Relaxed structures: BeSiP2

In BeSiP2, a fraction x of the P atoms was replaced by As. Every composition used one cell of 8 atoms with 4 of these sites, and the atoms and the lattice relaxed.

Be2Si2As3P (Pm), relaxed in PBEsol (GPAW):
{"group": "Pm", "cell": {"a": 6.418, "b": 3.73, "c": 6.462, "beta": 109.63}, "sites": [["As", "1a", 0.6011, 0, 0.8658], ["As", "1b", 0.1541, 0.5, 0.8856], ["As", "1b", 0.6008, 0.5, 0.368], ["Be", "1a", 0.5104, 0, 0.5026], ["Be", "1b", 0.5288, 0.5, 0.0103], ["P", "1a", 0.1416, 0, 0.3797], ["Si", "1a", 0.9811, 0, 0.9989], ["Si", "1b", 0.982, 0.5, 0.489]]}
